Relaxed structures: SnWO5

Biaxial strain was applied to SnWO5 in the (100) plane. Positive strain is tensile. Indices refer to the conventional cell of the ordered crystal (Pmc21). The atoms and the rest of the lattice relaxed, so that the only stress is the imposed one.

SnWO5 (Pmc21), unstable to distortion according to a learned potential, relaxed in PBE (VASP):
{"group": "Pmc2_1", "cell": {"a": 3.77, "b": 6.204, "c": 10.841}, "sites": [["O", "2a", 0, 0.044, 0.4044], ["O", "2a", 0, 0.4142, 0.656], ["O", "2b", 0.5, 0.1624, 0.7427], ["O", "2b", 0.5, 0.3121, 0.2085], ["O", "2b", 0.5, 0.3651, 0.484], ["Sn", "2b", 0.5, 0.1113, 0.354], ["W", "2b", 0.5, 0.405, 0.6504]]}

SnWO5 (Pmc21), -1.6% biaxial strain in the (100) plane, relaxed in PBE (VASP):
{"group": "Pmc2_1", "cell": {"a": 3.77, "b": 6.105, "c": 10.666}, "sites": [["O", "2a", 0, 0.0328, 0.4101], ["O", "2a", 0, 0.4326, 0.652], ["O", "2b", 0.5, 0.1873, 0.7502], ["O", "2b", 0.5, 0.2868, 0.2024], ["O", "2b", 0.5, 0.3683, 0.48], ["Sn", "2b", 0.5, 0.0979, 0.3572], ["W", "2b", 0.5, 0.4228, 0.6481]]}

SnWO5 (Pmc21), -0.8% biaxial strain in the (100) plane, relaxed in PBE (VASP):
{"group": "Pmc2_1", "cell": {"a": 3.77, "b": 6.154, "c": 10.753}, "sites": [["O", "2a", 0, 0.0383, 0.4074], ["O", "2a", 0, 0.4238, 0.6539], ["O", "2b", 0.5, 0.1751, 0.7465], ["O", "2b", 0.5, 0.2991, 0.2054], ["O", "2b", 0.5, 0.3668, 0.482], ["Sn", "2b", 0.5, 0.1043, 0.3556], ["W", "2b", 0.5, 0.4142, 0.6492]]}

SnWO5 (Pmc21), +0.8% biaxial strain in the (100) plane, relaxed in PBE (VASP):
{"group": "Pmc2_1", "cell": {"a": 3.771, "b": 6.254, "c": 10.926}, "sites": [["O", "2a", 0, 0.0503, 0.4012], ["O", "2a", 0, 0.4044, 0.6581], ["O", "2b", 0.5, 0.1501, 0.7392], ["O", "2b", 0.5, 0.3251, 0.2115], ["O", "2b", 0.5, 0.3627, 0.4863], ["Sn", "2b", 0.5, 0.1184, 0.3522], ["W", "2b", 0.5, 0.3957, 0.6516]]}

SnWO5 (Pmc21), +1.6% biaxial strain in the (100) plane, relaxed in PBE (VASP):
{"group": "Pmc2_1", "cell": {"a": 3.771, "b": 6.303, "c": 11.013}, "sites": [["O", "2a", 0, 0.0571, 0.3979], ["O", "2a", 0, 0.3929, 0.6605], ["O", "2b", 0.5, 0.1351, 0.7346], ["O", "2b", 0.5, 0.3403, 0.2153], ["O", "2b", 0.5, 0.3605, 0.4886], ["Sn", "2b", 0.5, 0.1265, 0.3503], ["W", "2b", 0.5, 0.3848, 0.6528]]}

SnWO5 (Pmc21), +1.6% biaxial strain in the (100) plane, other dimensions held, relaxed in PBE (VASP):
{"group": "Pmc2_1", "cell": {"a": 3.77, "b": 6.303, "c": 11.013}, "sites": [["O", "2a", 0, 0.0572, 0.3979], ["O", "2a", 0, 0.3926, 0.6605], ["O", "2b", 0.5, 0.1346, 0.7344], ["O", "2b", 0.5, 0.3408, 0.2154], ["O", "2b", 0.5, 0.3605, 0.4886], ["Sn", "2b", 0.5, 0.1266, 0.3503], ["W", "2b", 0.5, 0.3845, 0.6528]]}
